Relaxed structures: Zr3S2Se3Te

One point defect at a time was put into a sheet of Zr3S2Se3Te: Zr vacancy (next to 4 S and 2 Se); Zr vacancy (next to 1 S, 4 Se and 1 Te); Se-on-Zr antisite (next to 1 S, 4 Se and 1 Te). The perfect cell has 27 atoms. Its lattice was held, and the atoms relaxed.

A sheet of Zr3S2Se3Te, relaxed in HSE06:
27
Lattice="-5.6821 -9.8313 0 11.3642 0 0 0 0 16.466" pbc="T T F"
Te 0 -4.367 6.505
Te 3.788 -4.367 6.505
Te 7.576 -4.367 6.505
Se -1.894 -7.684 6.78
Se 1.894 -7.684 6.78
Se 5.682 -7.684 6.78
S 1.894 -1.056 7.003
S 5.682 -1.056 7.003
S 9.47 -1.056 7.003
Zr -1.894 -9.826 8.376
Zr 1.894 -9.826 8.376
Zr 5.682 -9.826 8.376
Zr -3.788 -6.621 8.38
Zr 0 -6.621 8.38
Zr 3.788 -6.621 8.38
Zr 1.894 -3.217 8.371
Zr 5.682 -3.217 8.371
Zr 9.47 -3.217 8.371
S -3.788 -8.742 9.764
S 0 -8.742 9.764
S 3.788 -8.742 9.764
Se -1.894 -5.459 9.882
Se 1.894 -5.459 9.882
Se 5.682 -5.459 9.882
Se 0 -2.184 9.946
Se 3.788 -2.184 9.946
Se 7.576 -2.184 9.946

A sheet of Zr3S2Se3Te, relaxed in PBEsol:
27
Lattice="-5.5567 -9.6993 0 11.1134 0 0 0 0 16.466" pbc="T T F"
Te 0 -4.329 6.477
Te 3.704 -4.329 6.477
Te 7.409 -4.329 6.477
Se -1.852 -7.568 6.759
Se 1.852 -7.568 6.759
Se 5.557 -7.568 6.759
S 1.852 -1.05 6.965
S 5.557 -1.05 6.965
S 9.261 -1.05 6.965
Zr -1.852 -9.692 8.36
Zr 1.852 -9.692 8.36
Zr 5.557 -9.692 8.36
Zr -3.704 -6.54 8.402
Zr 0 -6.54 8.402
Zr 3.704 -6.54 8.402
Zr 1.852 -3.167 8.378
Zr 5.557 -3.167 8.378
Zr 9.261 -3.167 8.378
S -3.704 -8.633 9.788
S 0 -8.633 9.788
S 3.704 -8.633 9.788
Se -1.852 -5.37 9.913
Se 1.852 -5.37 9.913
Se 5.557 -5.37 9.913
Se 0 -2.146 9.965
Se 3.704 -2.146 9.965
Se 7.409 -2.146 9.965

A sheet of Zr3S2Se3Te, relaxed in r2SCAN:
27
Lattice="-5.7074 -9.8811 0 11.4149 0 0 0 0 16.466" pbc="T T F"
Te 0 -4.388 6.5
Te 3.805 -4.388 6.5
Te 7.61 -4.388 6.5
Se -1.902 -7.726 6.78
Se 1.902 -7.726 6.78
Se 5.707 -7.726 6.78
S 1.902 -1.06 7.004
S 5.707 -1.06 7.004
S 9.512 -1.06 7.004
Zr -1.902 -9.876 8.378
Zr 1.902 -9.876 8.378
Zr 5.707 -9.876 8.378
Zr -3.805 -6.656 8.379
Zr 0 -6.656 8.379
Zr 3.805 -6.656 8.379
Zr 1.902 -3.232 8.375
Zr 5.707 -3.232 8.375
Zr 9.512 -3.232 8.375
S -3.805 -8.785 9.767
S 0 -8.785 9.767
S 3.805 -8.785 9.767
Se -1.902 -5.488 9.877
Se 1.902 -5.488 9.877
Se 5.707 -5.488 9.877
Se 0 -2.194 9.946
Se 3.805 -2.194 9.946
Se 7.61 -2.194 9.946

A neutral Zr vacancy (next to 4 S and 2 Se) in a sheet of Zr3S2Se3Te, 27-atom cell, relaxed in HSE06:
26
Lattice="-5.6821 -9.8313 0 11.3642 0 0 0 0 16.466" pbc="T T F"
Se 5.682 -6.513 6.459
Te 3.793 -3.856 6.475
Te 7.571 -3.856 6.475
Se -1.897 -7.677 6.734
Se 1.897 -7.677 6.734
Te 0 -4.35 6.699
S 2.463 -1.74 6.787
S 8.902 -1.74 6.787
S 5.682 -1.073 7.058
Zr -3.805 -6.764 8.357
Zr 3.805 -6.764 8.357
Zr 0 -6.651 8.379
Zr 3.792 -0.021 8.356
Zr 7.573 -0.021 8.356
Zr -1.805 -3.253 8.704
Zr 1.805 -3.253 8.704
Zr 5.682 -3.174 8.657
S -3.921 -8.869 9.4
S 3.921 -8.869 9.4
S 0 -8.807 9.732
Se -1.96 -5.61 9.911
Se 1.96 -5.61 9.911
Se 5.682 -5.487 9.913
Se 0 -2.14 10.062
Se 3.779 -2.103 10.123
Se 7.586 -2.103 10.123

A neutral Zr vacancy (next to 4 S and 2 Se) in a sheet of Zr3S2Se3Te, 27-atom cell, relaxed in PBEsol:
26
Lattice="-5.5567 -9.6993 0 11.1134 0 0 0 0 16.466" pbc="T T F"
Se 5.557 -6.376 6.43
Te 3.72 -3.904 6.477
Te 7.393 -3.904 6.477
Se -1.877 -7.562 6.718
Se 1.877 -7.562 6.718
Te 0 -4.319 6.674
S 2.377 -1.712 6.772
S 8.736 -1.712 6.772
S 5.557 -1.088 7.013
Zr 3.685 -0.027 8.326
Zr 7.428 -0.027 8.326
Zr -3.713 -6.643 8.39
Zr 0 -6.565 8.392
Zr 3.713 -6.643 8.39
Zr -1.775 -3.199 8.695
Zr 1.775 -3.199 8.695
Zr 5.557 -3.132 8.65
S -3.868 -8.748 9.425
S 3.868 -8.748 9.425
S 0 -8.715 9.726
Se -1.901 -5.527 9.955
Se 1.901 -5.527 9.955
Se 5.557 -5.409 9.951
Se 0 -2.026 10.031
Se 3.691 -2.063 10.134
Se 7.422 -2.063 10.134

A neutral Zr vacancy (next to 4 S and 2 Se) in a sheet of Zr3S2Se3Te, 27-atom cell, relaxed in r2SCAN:
26
Lattice="-5.7074 -9.8811 0 11.4149 0 0 0 0 16.466" pbc="T T F"
Se 5.707 -6.58 6.452
Te 3.815 -3.886 6.472
Te 7.6 -3.886 6.472
Se -1.911 -7.723 6.736
Se 1.911 -7.723 6.736
Te 0 -4.374 6.69
S 2.475 -1.741 6.786
S 8.94 -1.741 6.786
S 5.707 -1.081 7.067
Zr -3.826 -6.803 8.359
Zr 3.826 -6.803 8.359
Zr 0 -6.682 8.373
Zr 3.806 -0.02 8.362
Zr 7.609 -0.02 8.362
Zr -1.816 -3.263 8.703
Zr 1.816 -3.263 8.703
Zr 5.707 -3.177 8.671
S -3.94 -8.914 9.41
S 3.94 -8.914 9.41
S 0 -8.846 9.733
Se -1.969 -5.633 9.901
Se 1.969 -5.633 9.901
Se 5.707 -5.512 9.904
Se 0 -2.133 10.045
Se 3.79 -2.114 10.131
Se 7.625 -2.114 10.131

A neutral Zr vacancy (next to 1 S, 4 Se and 1 Te) in a sheet of Zr3S2Se3Te, 27-atom cell, relaxed in HSE06:
26
Lattice="-5.6821 -9.8313 0 11.3642 0 0 0 0 16.466" pbc="T T F"
Te -0.163 -4.261 6.427
Te 3.951 -4.261 6.427
Se 1.894 -7.67 6.659
Se -1.841 -7.611 6.683
Se 5.629 -7.611 6.683
S 5.714 -1.081 6.948
S 9.439 -1.081 6.948
S 1.894 -1.006 6.857
Zr -0.006 -6.643 8.221
Zr 3.794 -6.643 8.221
Zr 1.894 -3.229 8.154
Zr 1.894 -9.801 8.283
Zr -5.589 -9.691 8.277
Zr -1.987 -9.691 8.277
Te 7.576 -5.798 8.293
Zr 5.569 -3.049 8.477
Zr 9.583 -3.049 8.477
S -3.788 -8.869 9.699
S -0.005 -8.684 9.662
S 3.793 -8.684 9.662
Se 1.894 -5.387 9.717
Se -1.811 -5.339 9.913
Se 5.599 -5.339 9.913
Se 0.092 -2.14 9.901
Se 3.696 -2.14 9.901
Se 7.576 -2.088 9.946

A neutral Zr vacancy (next to 1 S, 4 Se and 1 Te) in a sheet of Zr3S2Se3Te, 27-atom cell, relaxed in PBEsol:
26
Lattice="-5.5567 -9.6993 0 11.1134 0 0 0 0 16.466" pbc="T T F"
Te -0.159 -4.216 6.409
Te 3.863 -4.216 6.409
Se 1.852 -7.55 6.64
Se -1.847 -7.469 6.693
Se 5.551 -7.469 6.693
S 1.852 -0.994 6.821
S 5.569 -1.073 6.906
S 9.249 -1.073 6.906
Zr 1.852 -3.177 8.154
Zr 1.852 -9.668 8.254
Zr -5.484 -9.583 8.266
Zr -1.924 -9.583 8.266
Zr 0.005 -6.53 8.257
Zr 3.699 -6.53 8.257
Te 7.409 -5.791 8.291
Zr 5.465 -3.034 8.465
Zr 9.353 -3.034 8.465
S -3.704 -8.73 9.698
S 0.002 -8.576 9.674
S 3.702 -8.576 9.674
Se 1.852 -5.291 9.766
Se -1.725 -5.265 9.949
Se 5.429 -5.265 9.949
Se 0.09 -2.105 9.909
Se 3.614 -2.105 9.909
Se 7.409 -2.049 9.951

A neutral Zr vacancy (next to 1 S, 4 Se and 1 Te) in a sheet of Zr3S2Se3Te, 27-atom cell, relaxed in r2SCAN:
26
Lattice="-5.7074 -9.8811 0 11.4149 0 0 0 0 16.466" pbc="T T F"
Te -0.159 -4.282 6.422
Te 3.964 -4.282 6.422
Se 1.902 -7.705 6.66
Se -1.858 -7.648 6.688
Se 5.663 -7.648 6.688
S 5.733 -1.083 6.946
S 9.487 -1.083 6.946
S 1.902 -1.008 6.861
Zr -0.003 -6.671 8.229
Zr 3.808 -6.671 8.229
Zr 1.902 -3.239 8.154
Zr 1.902 -9.853 8.273
Zr -5.616 -9.739 8.285
Zr -1.994 -9.739 8.285
Te 7.61 -5.844 8.273
Zr 5.592 -3.068 8.479
Zr 9.627 -3.068 8.479
S -3.805 -8.913 9.711
S -0.002 -8.728 9.663
S 3.807 -8.728 9.663
Se 1.902 -5.413 9.716
Se -1.812 -5.368 9.908
Se 5.617 -5.368 9.908
Se 0.091 -2.152 9.903
Se 3.714 -2.152 9.903
Se 7.61 -2.102 9.936

A neutral Se-on-Zr antisite (next to 1 S, 4 Se and 1 Te) in a sheet of Zr3S2Se3Te, 27-atom cell, relaxed in HSE06:
27
Lattice="-5.6821 -9.8313 0 11.3642 0 0 0 0 16.466" pbc="T T F"
Te 0.004 -4.355 6.529
Te 3.784 -4.355 6.529
Te 7.576 -4.341 6.482
Se -1.918 -7.706 6.729
Se 5.706 -7.706 6.729
Se 1.894 -7.664 6.782
S 1.894 -1.07 7.042
S 5.647 -1.067 7.032
S 9.505 -1.067 7.032
Se -3.788 -6.571 7.859
Zr 7.576 -0.005 8.337
Zr 0.006 -6.584 8.438
Zr 3.782 -6.584 8.438
Zr 1.894 -3.22 8.374
Zr -1.844 -3.215 8.462
Zr 5.632 -3.215 8.462
Zr 0.055 -0.012 8.505
Zr 3.733 -0.012 8.505
S -3.788 -8.774 9.76
S 0.011 -8.736 9.763
S 3.777 -8.736 9.763
Se -1.929 -5.476 9.775
Se 5.717 -5.476 9.775
Se 1.894 -5.45 9.921
Se 0.029 -2.208 10.019
Se 3.759 -2.208 10.019
Se 7.576 -2.163 9.959

A neutral Se-on-Zr antisite (next to 1 S, 4 Se and 1 Te) in a sheet of Zr3S2Se3Te, 27-atom cell, relaxed in PBEsol:
27
Lattice="-5.5567 -9.6993 0 11.1134 0 0 0 0 16.466" pbc="T T F"
Te 0.007 -4.315 6.512
Te 3.697 -4.315 6.512
Te 7.409 -4.272 6.479
Se -1.832 -7.615 6.726
Se 5.536 -7.615 6.726
Se 1.852 -7.568 6.756
S 1.852 -1.069 7.015
S 5.533 -1.054 6.991
S 9.285 -1.054 6.991
Se -3.704 -6.479 7.982
Zr 0.017 -6.524 8.431
Zr 3.687 -6.524 8.431
Zr 1.852 -3.172 8.4
Zr 5.518 -3.152 8.449
Zr 9.3 -3.152 8.449
Zr 7.409 -0.004 8.358
Zr 0.029 -0.007 8.459
Zr 3.676 -0.007 8.459
S -3.704 -8.569 9.718
S 0.015 -8.627 9.801
S 3.689 -8.627 9.801
Se -1.937 -5.421 9.778
Se 5.642 -5.421 9.778
Se 1.852 -5.381 9.953
Se 0.017 -2.162 10.038
Se 3.687 -2.162 10.038
Se 7.409 -2.125 9.991

A neutral Se-on-Zr antisite (next to 1 S, 4 Se and 1 Te) in a sheet of Zr3S2Se3Te, 27-atom cell, relaxed in r2SCAN:
27
Lattice="-5.7074 -9.8811 0 11.4149 0 0 0 0 16.466" pbc="T T F"
Te 0.003 -4.378 6.52
Te 3.802 -4.378 6.52
Te 7.61 -4.364 6.482
Se -1.913 -7.752 6.742
Se 5.718 -7.752 6.742
Se 1.902 -7.717 6.777
S 1.902 -1.07 7.043
S 5.679 -1.069 7.029
S 9.541 -1.069 7.029
Se 7.61 -6.579 7.928
Zr 7.61 -0.007 8.348
Zr 0.009 -6.635 8.423
Zr 3.796 -6.635 8.423
Zr 1.902 -3.235 8.37
Zr -1.854 -3.218 8.452
Zr 5.659 -3.218 8.452
Zr 0.052 0 8.498
Zr 3.753 0 8.498
S -3.805 -8.812 9.77
S 0.013 -8.78 9.772
S 3.792 -8.78 9.772
Se -1.95 -5.511 9.769
Se 5.755 -5.511 9.769
Se 1.902 -5.484 9.909
Se 0.024 -2.219 10.011
Se 3.781 -2.219 10.011
Se 7.61 -2.179 9.959
